Crystal record: MnWSb2 (P-3m1)

This crystal was built from CrWSb2 (P-3m1; itself made from CrSb by substitution) by replacing Cr by V, then replacing V by Mn.

Method
VASP relaxed the cell in PBE, with PBE PAW potentials (Mn_pv, Sb, W_sv), a 500 eV cutoff, Gaussian smearing of 0.1 eV. That geometry also served for LAK (VASP). A copy was also relaxed with the machine-learned potential PET-OMat-S.

Computing times, on virtual CPUs of a shared server
Method | k-points | One run
PBE (VASP) | 9×9×7 | 1.7 min on 2 CPUs
LAK (VASP) | 9×9×7 | 11 min on 1 CPU
PET-OMat-S | n/a | under 1 s on 1 CPU
One run is the wall time to compute the 4-atom cell from scratch, at fixed geometry with those k-points, plus any analysis of its bands, orbitals and charges, which differs between methods.

A machine-learned potential finds that this structure, once disturbed, distorts and gains at least 155 meV per atom. The density of states is a broadened average over interpolated bands, and can be 20% or more from the value at the Fermi level itself. The formation energy's elemental references include antiferromagnetic fcc Mn. Bulk MnWSb2 was computed with parallel spins. At its relaxed geometry under PBE, the lower of two antiparallel starts ends within 15 meV per magnetic atom, so the true order is left open.

Properties
Property | PBE | PET-OMat-S | LAK
Formation energy (eV/atom) | 0.391 | 0.395 | n/a
Spin moment per atom (μB) | 0.79 | n/a | 0.91
Volume per atom (Å³) | 20.63 | 21.09 | n/a
Density of states at E_F (states/eV per atom) | 1.37 | n/a | 1.39

It has no band gap in PBE, and the states at the Fermi level are mainly W d and Mn d.

Stability
At 0 K, PET-OMat-S finds it unstable, with imaginary vibration in a supercell of 32 atoms (down to 85i cm⁻¹). In PBE it is unstable against its elements.

Structure
data_MnWSb2
_symmetry_space_group_name_H-M 'P-3m1'
_symmetry_Int_Tables_number 164
_cell_length_a 4.029
_cell_length_b 4.029
_cell_length_c 5.87
_cell_angle_alpha 90
_cell_angle_beta 90
_cell_angle_gamma 120
loop_
_atom_site_label
_atom_site_fract_x
_atom_site_fract_y
_atom_site_fract_z
Mn1 0 0 0
Sb1 0.6667 0.3333 0.241
W1 0 0 0.5